Relaxed structures: Ni3Cd3AlAs

Hydrostatic pressure was applied to Ni3Cd3AlAs. The atoms and the lattice relaxed at each pressure.

Ni3Cd3AlAs (Pmm2), unstable to distortion according to a learned potential, relaxed in PBE (CP2K):
{"group": "Pmm2", "cell": {"a": 3.636, "b": 8.504, "c": 4.202}, "sites": [["Al", "1a", 0, 0, 0.2243], ["As", "1d", 0.5, 0.5, 0.8599], ["Cd", "1b", 0, 0.5, 0.3295], ["Cd", "2g", 0, 0.2293, 0.7283], ["Ni", "1c", 0.5, 0, 0.7009], ["Ni", "2h", 0.5, 0.2034, 0.2144]]}

Ni3Cd3AlAs (Pmm2), at 2.5 GPa, relaxed in PBEsol (VASP):
{"group": "Pmm2", "cell": {"a": 3.545, "b": 8.226, "c": 4.11}, "sites": [["Al", "1a", 0, 0, 0.2242], ["As", "1d", 0.5, 0.5, 0.8561], ["Cd", "1b", 0, 0.5, 0.3266], ["Cd", "2g", 0, 0.23, 0.7285], ["Ni", "1c", 0.5, 0, 0.7052], ["Ni", "2h", 0.5, 0.2143, 0.2155]]}

Ni3Cd3AlAs (Pmm2), at 2.5 GPa, relaxed in PBE (CP2K):
{"group": "Pmm2", "cell": {"a": 3.608, "b": 8.403, "c": 4.17}, "sites": [["Al", "1a", 0, 0, 0.2248], ["As", "1d", 0.5, 0.5, 0.855], ["Cd", "1b", 0, 0.5, 0.3255], ["Cd", "2g", 0, 0.23, 0.729], ["Ni", "1c", 0.5, 0, 0.7042], ["Ni", "2h", 0.5, 0.2068, 0.2163]]}

Ni3Cd3AlAs (Pmm2), at 5 GPa, relaxed in PBEsol (VASP):
{"group": "Pmm2", "cell": {"a": 3.525, "b": 8.165, "c": 4.085}, "sites": [["Al", "1a", 0, 0, 0.2248], ["As", "1d", 0.5, 0.5, 0.8528], ["Cd", "1b", 0, 0.5, 0.3243], ["Cd", "2g", 0, 0.2304, 0.729], ["Ni", "1c", 0.5, 0, 0.7072], ["Ni", "2h", 0.5, 0.2161, 0.2165]]}

Ni3Cd3AlAs (Pmm2), at 5 GPa, relaxed in PBE (CP2K):
{"group": "Pmm2", "cell": {"a": 3.582, "b": 8.317, "c": 4.144}, "sites": [["Al", "1a", 0, 0, 0.2251], ["As", "1d", 0.5, 0.5, 0.8525], ["Cd", "1b", 0, 0.5, 0.3236], ["Cd", "2g", 0, 0.2305, 0.7292], ["Ni", "1c", 0.5, 0, 0.7068], ["Ni", "2h", 0.5, 0.2108, 0.2169]]}

Ni3Cd3AlAs (Pmm2), at 7.5 GPa, relaxed in PBEsol (VASP):
{"group": "Pmm2", "cell": {"a": 3.506, "b": 8.113, "c": 4.06}, "sites": [["Al", "1a", 0, 0, 0.2252], ["As", "1d", 0.5, 0.5, 0.8499], ["Cd", "1b", 0, 0.5, 0.3223], ["Cd", "2g", 0, 0.2308, 0.7294], ["Ni", "1c", 0.5, 0, 0.7088], ["Ni", "2h", 0.5, 0.2174, 0.2174]]}

Ni3Cd3AlAs (Pmm2), at 7.5 GPa, relaxed in PBE (CP2K):
{"group": "Pmm2", "cell": {"a": 3.563, "b": 8.254, "c": 4.113}, "sites": [["Al", "1a", 0, 0, 0.226], ["As", "1d", 0.5, 0.5, 0.8471], ["Cd", "1b", 0, 0.5, 0.3194], ["Cd", "2g", 0, 0.231, 0.7301], ["Ni", "1c", 0.5, 0, 0.7099], ["Ni", "2h", 0.5, 0.2123, 0.2187]]}
